Relaxed structures: CO2

Hydrostatic pressure was applied to CO2. The atoms and the lattice relaxed at each pressure.

CO2 (P42/mnm), relaxed in LDA (VASP):
{"group": "P4_2/mnm", "cell": {"a": 4.076, "c": 4.344}, "sites": [["C", "2a", 0, 0, 0], ["O", "4f", 0.2026, 0.2026, 0]]}

CO2 (P42/mnm), relaxed in PBEsol+D3 (SIESTA):
{"group": "P4_2/mnm", "cell": {"a": 4.201, "c": 4.463}, "sites": [["C", "2a", 0, 0, 0], ["O", "4f", 0.2002, 0.2002, 0]]}

CO2 (P42/mnm), at 1 GPa, relaxed in HSE06+D3 (VASP) (doubtful: two programs disagree under rVV10):
{"group": "P4_2/mnm", "cell": {"a": 4.186, "c": 4.694}, "sites": [["C", "2a", 0, 0, 0], ["O", "4f", 0.1962, 0.1962, 0]]}

CO2 (P42/mnm), at 1 GPa, relaxed in r2SCAN+D3(BJ) (our DFT code) (doubtful: two programs disagree under rVV10):
{"group": "P4_2/mnm", "cell": {"a": 4.111, "c": 4.565}, "sites": [["C", "2a", 0, 0, 0], ["O", "4f", 0.1994, 0.1994, 0]]}

CO2 (P42/mnm), at 1 GPa, relaxed in LDA (VASP):
{"group": "P4_2/mnm", "cell": {"a": 3.983, "c": 4.319}, "sites": [["C", "2a", 0, 0, 0], ["O", "4f", 0.2072, 0.2072, 0]]}

CO2 (P42/mnm), at 1 GPa, relaxed in r2SCAN+rVV10 (VASP):
{"group": "P4_2/mnm", "cell": {"a": 4.028, "c": 4.538}, "sites": [["C", "2a", 0, 0, 0], ["O", "4f", 0.2048, 0.2048, 0]]}

CO2 (P42/mnm), at 1 GPa, relaxed in PBEsol+D3 (SIESTA):
{"group": "P4_2/mnm", "cell": {"a": 4.092, "c": 4.419}, "sites": [["C", "2a", 0, 0, 0], ["O", "4f", 0.2054, 0.2054, 0]]}

CO2 (P42/mnm), at 2 GPa, relaxed in LDA (VASP):
{"group": "P4_2/mnm", "cell": {"a": 3.915, "c": 4.298}, "sites": [["C", "2a", 0, 0, 0], ["O", "4f", 0.2108, 0.2108, 0]]}

CO2 (P42/mnm), at 2 GPa, relaxed in r2SCAN+rVV10 (VASP):
{"group": "P4_2/mnm", "cell": {"a": 3.96, "c": 4.492}, "sites": [["C", "2a", 0, 0, 0], ["O", "4f", 0.2082, 0.2082, 0]]}

CO2 (P42/mnm), at 2 GPa, relaxed in PBEsol+D3 (SIESTA):
{"group": "P4_2/mnm", "cell": {"a": 4.022, "c": 4.372}, "sites": [["C", "2a", 0, 0, 0], ["O", "4f", 0.2088, 0.2088, 0]]}

CO2 (P42/mnm), at 4 GPa, relaxed in rVV10 (our DFT code):
{"group": "P4_2/mnm", "cell": {"a": 3.922, "c": 4.456}, "sites": [["C", "2a", 0, 0, 0], ["O", "4f", 0.2109, 0.2109, 0]]}

CO2 (P42/mnm), at 4 GPa, relaxed in r2SCAN+D3(BJ) (our DFT code):
{"group": "P4_2/mnm", "cell": {"a": 3.905, "c": 4.444}, "sites": [["C", "2a", 0, 0, 0], ["O", "4f", 0.2096, 0.2096, 0]]}

CO2 (P42/mnm), at 4 GPa, relaxed in PBEsol+D3 (SIESTA):
{"group": "P4_2/mnm", "cell": {"a": 3.915, "c": 4.309}, "sites": [["C", "2a", 0, 0, 0], ["O", "4f", 0.2143, 0.2143, 0]]}
